Ni3PtSi4Ge4 (I4/mmm)

This crystal was derived from NiSi2 (Fm-3m) by making a 2 + 2 superlattice of Si and Ge (001) planes, then replacing 25% of the Ni by Pt in an ordered pattern.

The geometry is from r2SCAN (our DFT code, 500 eV cutoff) under symmetry constraints. Values from PBEsol (our DFT code) and the machine-learned potential MACE-MPA-0 follow a separate relaxation.

Computing times, on virtual CPUs of a shared AMD EPYC server
Method | k-points | One run
r2SCAN (our DFT code) | 6×6×6 | 2.6 min on 2 CPUs
r2SCAN (VASP) | 6×6×6 | not given
PBEsol (our DFT code) | 6×6×6 | 2.7 min on 1 CPU
r2SCAN+rVV10 (our DFT code) | 6×6×6 | 79 s on 2 CPUs
HSE06 (our DFT code) | 6×6×6 | 80 s on 16 CPUs
MACE-MPA-0 | n/a | under 1 s on 1 CPU
One run is the wall time to compute the 24-atom cell from scratch, at fixed geometry with those k-points, plus any analysis of its bands, orbitals and charges, which differs between methods.

The properties listed below are for a state with no moment on Ni. The density of states is a broadened average over interpolated bands, and can be 20% or more from the value at the Fermi level itself.

data_Ni3PtSi4Ge4
_symmetry_space_group_name_H-M 'I4/mmm'
_symmetry_Int_Tables_number 139
_cell_length_a 5.619
_cell_length_b 5.619
_cell_length_c 22.689
_cell_angle_alpha 90
_cell_angle_beta 90
_cell_angle_gamma 90
loop_
_atom_site_label
_atom_site_fract_x
_atom_site_fract_y
_atom_site_fract_z
Ge1 0.2443 0.2443 0.0644
Si1 0.2374 0.2374 0.1931
Pt1 0 0 0.3613
Ni1 0 0 0.1347
Ni2 0 0.5 0
Ni3 0 0.5 0.25

Formation energy (eV/atom): r2SCAN gives −0.252, PBEsol gives −0.355, MACE-MPA-0 gives −0.282
Volume per atom (Å³): r2SCAN gives 14.92, PBEsol gives 14.86, MACE-MPA-0 gives 15.56
Bulk modulus (GPa): PBEsol gives 141, MACE-MPA-0 gives 132
Density of states within 0.4 eV of E_F (states/eV per atom): r2SCAN gives 0.30, PBEsol gives 0.33
Shear modulus (GPa): PBEsol gives 38, MACE-MPA-0 gives 35

It has no band gap in r2SCAN. It has none in HSE06 either.

At 0 K, PBEsol finds no imaginary vibration at the zone centre. Its r2SCAN energy of mixing from NiSiGe and PtSiGe in the P4/mmm structure is +8 meV/atom.